Tetragonal TaRhNi2 from first principles

The starting structure is a calculated one from the Alexandria database (agm003188259).

How was it computed?
Structure relaxed by r2SCAN in our DFT code. Relaxed separately: the hybrid HSE06 (our DFT code) and PBEsol (our DFT code).

Computing times, on virtual CPUs of a shared AMD EPYC server
Method | k-points | One run
r2SCAN (our DFT code) | 13×13×13 | 43 s on 1 CPU
r2SCAN (VASP) | 13×13×13 | not given
PBEsol (our DFT code) | 13×13×13 | 35 s on 1 CPU
rMS-RPBEl (VASP) | 13×13×13 | not given
r2SCAN (our DFT code, second run) | 13×13×13 | 29 s on 1 CPU
HSE06 (our DFT code) | 11×11×11 | 25 s on 8 CPUs
One run is the wall time to compute the 4-atom cell from scratch, at fixed geometry with those k-points, plus any analysis of its bands, orbitals and charges, which differs between methods.

The properties listed below are for a state with no moment on Ni. HSE06 tends to make a metal's bands too wide and its moments too large, so a GGA is often nearer to measurement. The density of states is a broadened average over interpolated bands, and can be 20% or more from the value at the Fermi level itself. A review of the runs doubts the density of states, as the average over energy may be far from the value at the Fermi level itself, and can even change the other way.

Where are the atoms?
The crystal is tetragonal (I4/mmm). Its primitive cell in JSON:
{"lattice_angstrom": [[-1.849, 1.849, 3.7682], [1.849, -1.849, 3.7682], [1.849, 1.849, -3.7682]], "species": ["Ni", "Ni", "Rh", "Ta"], "fractional": [[0.75, 0.25, 0.5], [0.25, 0.75, 0.5], [0.5, 0.5, 0.0], [0.0, 0.0, 0.0]]}

What does the calculation predict?
Property | Method and value
Formation energy (eV/atom) | r2SCAN gives −0.401, HSE06 gives −0.425, PBEsol gives −0.425
Volume per atom (Å³) | r2SCAN gives 12.88, HSE06 gives 12.79, PBEsol gives 12.75
Bulk modulus (GPa) | PBEsol gives 257
Density of states at E_F (states/eV per atom) | r2SCAN gives 0.76, HSE06 gives 0.34, PBEsol gives 0.75
Shear modulus (GPa) | PBEsol gives 113
Debye temperature from elasticity (K) | PBEsol gives 419

It has no band gap in r2SCAN, and the states at the Fermi level are mainly Ni d and Rh d. It has none in HSE06 either.

What is known of its stability?
At 0 K, PBEsol finds no imaginary vibration at the zone centre.